GaSb11 (Cm)

This crystal was modelled from GaSn11 (Cm; itself made from Sn by substitution) by replacing Sn by Sb.

VASP relaxed the cell in PBEsol, with PBE PAW potentials (Ga_d, Sb), a 500 eV cutoff, Gaussian smearing of 0.1 eV. A copy was also relaxed with the machine-learned potential PET-MAD-S 1.6.

Computing times, on virtual CPUs of a shared server
Method | k-points | One run
PBEsol (VASP) | 6×6×5 | not given
r2SCAN (GPAW) | 6×6×5 | 20 min on 8 CPUs
PET-MAD-S 1.6 | n/a | under 1 s on 1 CPU
One run is the wall time to compute the 12-atom cell from scratch, at fixed geometry with those k-points, plus any analysis of its bands, orbitals and charges, which differs between methods.

An atom moved by 0.9 Å as the cell relaxed, so its bonds may not be those that it was built with. The cell's proportions changed by 75% as it relaxed. A machine-learned potential finds that this structure, once disturbed, distorts and gains at least 5 meV per atom. The density of states is a broadened average over interpolated bands, and can be 20% or more from the value at the Fermi level itself.

data_GaSb11
_symmetry_space_group_name_H-M 'Cm'
_symmetry_Int_Tables_number 8
_cell_length_a 18.343
_cell_length_b 6.025
_cell_length_c 6.213
_cell_angle_alpha 90
_cell_angle_beta 92.68
_cell_angle_gamma 90
loop_
_atom_site_label
_atom_site_fract_x
_atom_site_fract_y
_atom_site_fract_z
Ga1 0.5013 0 0.5429
Sb1 0.8293 0 0.0815
Sb2 0.0039 0 0.0446
Sb3 0.1639 0 0.0754
Sb4 0.3395 0 0.0464
Sb5 0.8342 0 0.5484
Sb6 0.9951 0 0.5778
Sb7 0.4978 0 0.0916
Sb8 0.6689 0 0.0412
Sb9 0.1736 0 0.5419
Sb10 0.3373 0 0.5798
Sb11 0.6551 0 0.5785

At 0 K, PET-MAD-S 1.6 finds it unstable against strain. In PBEsol it is unstable against its elements.

Formation energy (eV/atom): PBEsol gives 0.028, PET-MAD-S 1.6 gives 0.036
Volume per atom (Å³): PBEsol gives 28.58, PET-MAD-S 1.6 gives 30.15
Density of states within 0.4 eV of E_F (states/eV per atom): PBEsol gives 0.36

It has no band gap in PBEsol, and the states at the Fermi level are mainly Sb p. With 8×8×7 k-points in place of 6×6×5, PBEsol gives a density of states within 0.4 eV of E_F of 0.40 states/eV per atom.